Relaxed structures: CdHgTe2

In CdHgTe2, a fraction x of the Hg atoms was replaced by Zn. Every composition used one cell of 8 atoms with 2 of these sites, and the atoms and the lattice relaxed.

CdHgTe2 (Cm), relaxed in PBEsol (our DFT code):
{"group": "Cm", "cell": {"a": 15.245, "b": 4.602, "c": 7.955, "beta": 100.07}, "sites": [["Cd", "2a", 0.0001, 0.5, 0.4999], ["Cd", "2a", 0.2498, 0, 0.7497], ["Hg", "2a", 0, 0, 0.9997], ["Hg", "2a", 0.2503, 0.5, 0.2502], ["Te", "2a", 0.1873, 0.5, 0.5634], ["Te", "2a", 0.1876, 0, 0.0623], ["Te", "2a", 0.437, 0, 0.8116], ["Te", "2a", 0.438, 0.5, 0.3133]]}

CdHgTe2 (Cm), relaxed in vdW-DF-C09 (SIESTA):
{"group": "Cm", "cell": {"a": 15.175, "b": 4.572, "c": 7.959, "beta": 99.88}, "sites": [["Cd", "2a", 0, 0.5, 0.4965], ["Cd", "2a", 0.251, 0.5, 0.2517], ["Hg", "2a", 0.2492, 0, 0.7521], ["Hg", "2a", 0.4999, 0.5, 0.9989], ["Te", "2a", 0.0618, 0, 0.686], ["Te", "2a", 0.0632, 0.5, 0.1858], ["Te", "2a", 0.3124, 0.5, 0.9389], ["Te", "2a", 0.3125, 0, 0.4401]]}

Cd2ZnHgTe4 (Cm), relaxed in PBEsol (our DFT code):
{"group": "Cm", "cell": {"a": 14.972, "b": 4.513, "c": 7.829, "beta": 99.93}, "sites": [["Cd", "2a", 0.0007, 0.5, 0.4984], ["Cd", "2a", 0.2463, 0.5, 0.2445], ["Hg", "2a", 0.2513, 0, 0.7563], ["Te", "2a", 0.0562, 0.5, 0.1706], ["Te", "2a", 0.061, 0, 0.7009], ["Te", "2a", 0.3104, 0, 0.4361], ["Te", "2a", 0.3229, 0.5, 0.9432], ["Zn", "2a", 0.0013, 0, 0.9999]]}

Cd2ZnHgTe4 (Cm), relaxed in vdW-DF-C09 (SIESTA):
{"group": "Cm", "cell": {"a": 14.954, "b": 4.494, "c": 7.827, "beta": 99.94}, "sites": [["Cd", "2a", 0.0004, 0.5, 0.4976], ["Cd", "2a", 0.2464, 0.5, 0.2431], ["Hg", "2a", 0.2513, 0, 0.7567], ["Te", "2a", 0.0561, 0.5, 0.1709], ["Te", "2a", 0.0614, 0, 0.7016], ["Te", "2a", 0.3103, 0, 0.437], ["Te", "2a", 0.3228, 0.5, 0.9424], ["Zn", "2a", 0.0013, 0, 0.0008]]}

CdZnTe2 (Cm), relaxed in PBEsol (our DFT code):
{"group": "Cm", "cell": {"a": 14.69, "b": 4.424, "c": 7.713, "beta": 99.8}, "sites": [["Cd", "2a", 0.0021, 0.5, 0.5042], ["Cd", "2a", 0.2471, 0.5, 0.2425], ["Te", "2a", 0.0535, 0.5, 0.1706], ["Te", "2a", 0.0713, 0, 0.7062], ["Te", "2a", 0.3088, 0, 0.4505], ["Te", "2a", 0.3161, 0.5, 0.9249], ["Zn", "2a", 0.2529, 0, 0.7561], ["Zn", "2a", 0.4981, 0.5, 0.995]]}

CdZnTe2 (Cm), relaxed in vdW-DF-C09 (SIESTA):
{"group": "Cm", "cell": {"a": 14.675, "b": 4.412, "c": 7.731, "beta": 99.69}, "sites": [["Cd", "2a", 0.0019, 0.5, 0.5058], ["Cd", "2a", 0.247, 0.5, 0.2394], ["Te", "2a", 0.0533, 0.5, 0.1727], ["Te", "2a", 0.0713, 0, 0.7085], ["Te", "2a", 0.3085, 0, 0.4486], ["Te", "2a", 0.3165, 0.5, 0.9231], ["Zn", "2a", 0.2529, 0, 0.7543], ["Zn", "2a", 0.4985, 0.5, 0.9976]]}
